Relaxed structures: Ti2CSn

Films of Ti2CSn with (11-20) faces were cut to different thicknesses. Each has the bulk's composition, and bare surfaces. Indices refer to the conventional cell of the ordered crystal (P63/mmc). The in-plane lattice was held at the bulk's, and all atoms relaxed.

Ti2CSn (P63/mmc), relaxed in PBE (VASP):
{"group": "P6_3/mmc", "cell": {"a": 3.177, "c": 13.792}, "sites": [["C", "2a", 0, 0, 0], ["Sn", "2d", "1/3", "2/3", 0.75], ["Ti", "4f", "1/3", "2/3", 0.0805]]}

The (11-20) surface of Ti2CSn (P63/mmc), 4.8 Å film, relaxed in PBE (VASP):
24
Lattice="13.7922 0 0 0 5.5022 0 0 0 16.1746" pbc="T T F"
Sn 3.448 0.656 6.489
Sn 10.344 4.846 6.489
C 0 2.751 6.604
C 6.896 2.751 6.604
Ti 7.994 1.074 6.681
Ti 12.694 1.074 6.681
Ti 1.098 4.429 6.681
Ti 5.798 4.429 6.681
C 0 0 8.087
C 6.896 0 8.087
Ti 1.149 1.819 8.087
Ti 5.747 1.819 8.087
Sn 10.344 2.008 8.087
Sn 3.448 3.495 8.087
Ti 8.045 3.683 8.087
Ti 12.643 3.683 8.087
Ti 7.994 1.074 9.493
Ti 12.694 1.074 9.493
Ti 1.098 4.429 9.493
Ti 5.798 4.429 9.493
C 0 2.751 9.571
C 6.896 2.751 9.571
Sn 3.448 0.656 9.685
Sn 10.344 4.846 9.685

The (11-20) surface of Ti2CSn (P63/mmc), 6.3 Å film, relaxed in PBE (VASP):
32
Lattice="13.7922 0 0 0 5.5022 0 0 0 17.7619" pbc="T T F"
Sn 3.448 0.704 6.422
Sn 10.344 4.798 6.422
Ti 7.972 1.059 6.625
Ti 12.716 1.059 6.625
C 0 2.751 6.648
C 6.896 2.751 6.648
Ti 1.076 4.443 6.625
Ti 5.82 4.443 6.625
Sn 10.344 1.987 7.873
Sn 3.448 3.515 7.873
C 0 0 8.05
C 6.896 0 8.05
Ti 1.132 1.822 8.118
Ti 5.764 1.822 8.118
Ti 8.028 3.681 8.118
Ti 12.66 3.681 8.118
Ti 8.028 0.93 9.644
Ti 12.66 0.93 9.644
Ti 1.132 4.573 9.644
Ti 5.764 4.573 9.644
C 0 2.751 9.712
C 6.896 2.751 9.712
Sn 3.448 0.764 9.889
Sn 10.344 4.738 9.889
C 0 0 11.114
C 6.896 0 11.114
Ti 1.076 1.692 11.136
Ti 5.82 1.692 11.136
Ti 7.972 3.81 11.136
Ti 12.716 3.81 11.136
Sn 10.344 2.047 11.339
Sn 3.448 3.455 11.339

The (11-20) surface of Ti2CSn (P63/mmc), 7.9 Å film, relaxed in PBE (VASP):
40
Lattice="13.7922 0 0 0 5.5022 0 0 0 19.3492" pbc="T T F"
Sn 3.448 0.716 6.313
Sn 10.344 4.787 6.313
Ti 7.97 1.039 6.642
Ti 12.718 1.039 6.642
Ti 1.074 4.463 6.642
Ti 5.822 4.463 6.642
C 0 2.751 6.653
C 6.896 2.751 6.653
Sn 10.344 1.927 7.909
Sn 3.448 3.576 7.909
C 0 0 8.087
C 6.896 0 8.087
Ti 1.143 1.825 8.091
Ti 5.753 1.825 8.091
Ti 8.039 3.677 8.091
Ti 12.649 3.677 8.091
Sn 3.448 0.822 9.675
Ti 8.005 0.94 9.675
Ti 12.683 0.94 9.675
C 0 2.751 9.675
C 6.896 2.751 9.675
Ti 1.109 4.562 9.675
Ti 5.787 4.562 9.675
Sn 10.344 4.68 9.675
C 0 0 11.262
C 6.896 0 11.262
Ti 1.143 1.825 11.258
Ti 5.753 1.825 11.258
Ti 8.039 3.677 11.258
Ti 12.649 3.677 11.258
Sn 10.344 1.927 11.44
Sn 3.448 3.576 11.44
Ti 7.97 1.039 12.707
Ti 12.718 1.039 12.707
C 0 2.751 12.696
C 6.896 2.751 12.696
Ti 1.074 4.463 12.707
Ti 5.822 4.463 12.707
Sn 3.448 0.716 13.036
Sn 10.344 4.787 13.036
